Relaxed structures: Mo4Se7S

Sheets with different numbers of (0001) layers were taken from layered Mo4Se7S, stacked as in the bulk. Each sheet stands free in vacuum, and its atoms and in-plane lattice relaxed.

A sheet of Mo4Se7S (R3m), 1 layer, relaxed in r2SCAN+D3(BJ) (VASP):
12
Lattice="6.5729 0 0 -3.2865 5.6923 0 0 0 16.3806" pbc="T T F"
Se -0.002 1.897 6.511
Se 3.288 1.897 6.511
Se 1.643 4.745 6.511
S -1.643 4.744 6.68
Mo 1.643 2.846 8.175
Mo -1.643 2.865 8.179
Mo -3.27 5.683 8.179
Mo -0.016 5.683 8.179
Se -0.001 1.897 9.836
Se 3.288 1.897 9.836
Se 1.643 4.745 9.836
Se -1.643 4.744 9.874

A sheet of Mo4Se7S (R3m), 1 layer, relaxed in PBE+D3(BJ) (GPAW):
12
Lattice="6.5255 0 0 -3.2628 5.6513 0 0 0 16.3806" pbc="T T F"
Se -0.002 1.883 6.494
Se 3.264 1.883 6.494
Se 1.631 4.711 6.494
S -1.631 4.709 6.665
Mo -1.631 2.843 8.178
Mo 1.631 2.826 8.176
Mo -3.247 5.642 8.178
Mo -0.015 5.642 8.178
Se -0.002 1.883 9.854
Se 3.264 1.883 9.854
Se -1.631 4.709 9.888
Se 1.631 4.711 9.854

A sheet of Mo4Se7S (R3m), 2 layers, relaxed in r2SCAN+D3(BJ) (VASP):
24
Lattice="6.5731 0 0 -3.2865 5.6924 0 0 0 22.6816" pbc="T T F"
Se -0.002 1.896 6.418
Se 3.289 1.896 6.418
Se 1.643 4.746 6.418
S -1.643 4.744 6.588
Mo 1.643 2.846 8.08
Mo -1.643 2.864 8.085
Mo -3.271 5.683 8.085
Mo -0.015 5.683 8.085
Se 0.001 1.898 9.743
Se 3.285 1.898 9.743
Se 1.643 4.742 9.743
Se -1.643 4.744 9.776
Se 0.001 0 12.909
Se 3.286 0 12.909
Se -1.643 2.847 12.909
S 1.643 2.846 13.07
Mo 4.93 0.949 14.572
Mo 1.643 0.969 14.572
Mo 0.017 3.785 14.572
Mo 3.269 3.785 14.572
Se -1.643 2.849 16.23
Se -3.284 5.691 16.23
Se -0.002 5.691 16.23
Se 1.643 2.846 16.267

A sheet of Mo4Se7S (R3m), 2 layers, relaxed in PBE+D3(BJ) (GPAW):
24
Lattice="6.5255 0 0 -3.2628 5.6513 0 0 0 22.6816" pbc="T T F"
Se -0.002 1.882 6.483
Se 3.265 1.882 6.483
Se 1.631 4.712 6.483
S -1.631 4.709 6.655
Mo -1.631 2.842 8.167
Mo 1.631 2.826 8.162
Mo -3.249 5.643 8.167
Mo -0.014 5.643 8.167
Se 0.002 1.885 9.841
Se 3.261 1.885 9.841
Se 1.631 4.707 9.841
Se -1.631 4.709 9.87
Se 0 0 12.812
Se 3.262 0 12.812
Se -1.631 2.826 12.812
S 1.631 2.826 12.972
Mo 4.894 0.942 14.491
Mo 1.631 0.961 14.489
Mo 0.016 3.758 14.489
Mo 3.246 3.758 14.489
Se -1.631 2.829 16.166
Se 1.631 2.826 16.199
Se -3.26 5.65 16.166
Se -0.003 5.65 16.166
